Relaxed structures: Ba2PCl

In Ba2PCl, every P atom was replaced by N or As. Each began in the structure of Ba2PCl, and the atoms and the lattice relaxed within its symmetry.

Ba2PCl (R-3m), relaxed in PBEsol (VASP):
{"group": "R-3m", "cell": {"a": 4.588, "c": 22.333}, "sites": [["Ba", "6c", 0, 0, 0.2419], ["Cl", "3a", 0, 0, 0], ["P", "3b", 0, 0, 0.5]]}

Ba2NCl (R-3m), relaxed in PBEsol (VASP):
{"group": "R-3m", "cell": {"a": 4.046, "c": 22.621}, "sites": [["Ba", "6c", 0, 0, 0.2314], ["Cl", "3a", 0, 0, 0], ["N", "3b", 0, 0, 0.5]]}

Ba2AsCl (R-3m), relaxed in r2SCAN (VASP):
{"group": "R-3m", "cell": {"a": 4.745, "c": 22.595}, "sites": [["As", "3b", 0, 0, 0.5], ["Ba", "6c", 0, 0, 0.243], ["Cl", "3a", 0, 0, 0]]}

Ba2AsCl (R-3m), held on the lattice of Ba2PCl, relaxed in PBEsol (VASP):
{"group": "R-3m", "cell": {"a": 4.588, "c": 22.333}, "sites": [["As", "3b", 0, 0, 0.5], ["Ba", "6c", 0, 0, 0.2444], ["Cl", "3a", 0, 0, 0]]}

Ba2AsCl (R-3m), held on the lattice of Ba2PCl, relaxed in r2SCAN (VASP):
{"group": "R-3m", "cell": {"a": 4.661, "c": 22.64}, "sites": [["As", "3b", 0, 0, 0.5], ["Ba", "6c", 0, 0, 0.2435], ["Cl", "3a", 0, 0, 0]]}
